Relaxed structures: Co6PtNi

A uniaxial stress strained Co6PtNi along [100]. Positive strain is tensile. Indices refer to the conventional cell of the ordered crystal (C2/m). On the tetragonal axes of the simpler crystal in which Ni and Pt aren't told apart, [100] is of the type <101>. The atoms and the rest of the lattice relaxed, so that the only stress is the imposed one.

Co6PtNi (C2/m), -2.4% uniaxial strain along [100], spin-polarized, relaxed in PBEsol:
{"group": "C2/m", "cell": {"a": 7.702, "b": 3.585, "c": 7.127, "beta": 116.58}, "sites": [["Co", "4i", 0.0008, 0.5, 0.7594], ["Co", "4i", 0.2442, 0, 0.3619], ["Co", "4i", 0.2453, 0.5, 0.1175], ["Ni", "2a", 0, 0, 0], ["Pt", "2c", 0, 0, 0.5]]}

Co6PtNi (C2/m), -1.2% uniaxial strain along [100], spin-polarized, relaxed in PBEsol:
{"group": "C2/m", "cell": {"a": 7.796, "b": 3.565, "c": 7.11, "beta": 116.59}, "sites": [["Co", "4i", 0.0007, 0.5, 0.7598], ["Co", "4i", 0.2442, 0, 0.3628], ["Co", "4i", 0.2453, 0.5, 0.1176], ["Ni", "2a", 0, 0, 0], ["Pt", "2c", 0, 0, 0.5]]}

Co6PtNi (C2/m), +1.2% uniaxial strain along [100], spin-polarized, relaxed in PBEsol:
{"group": "C2/m", "cell": {"a": 7.986, "b": 3.523, "c": 7.091, "beta": 116.74}, "sites": [["Co", "4i", 0.0003, 0.5, 0.7606], ["Co", "4i", 0.2439, 0, 0.3645], ["Co", "4i", 0.2452, 0.5, 0.1179], ["Ni", "2a", 0, 0, 0], ["Pt", "2c", 0, 0, 0.5]]}

Co6PtNi (C2/m), +2.4% uniaxial strain along [100], spin-polarized, relaxed in PBEsol:
{"group": "C2/m", "cell": {"a": 8.08, "b": 3.5, "c": 7.091, "beta": 116.89}, "sites": [["Co", "4i", 0.0001, 0.5, 0.7609], ["Co", "4i", 0.2435, 0, 0.3652], ["Co", "4i", 0.2452, 0.5, 0.1181], ["Ni", "2a", 0, 0, 0], ["Pt", "2c", 0, 0, 0.5]]}

Co6PtNi (C2/m), +2.4% uniaxial strain along [100], other dimensions held, spin-polarized, relaxed in PBEsol:
{"group": "C2/m", "cell": {"a": 8.08, "b": 3.544, "c": 7.132, "beta": 117.19}, "sites": [["Co", "4i", 0.0004, 0.5, 0.2399], ["Co", "4i", 0.2438, 0, 0.3653], ["Co", "4i", 0.2449, 0.5, 0.1176], ["Ni", "2a", 0, 0, 0], ["Pt", "2c", 0, 0, 0.5]]}
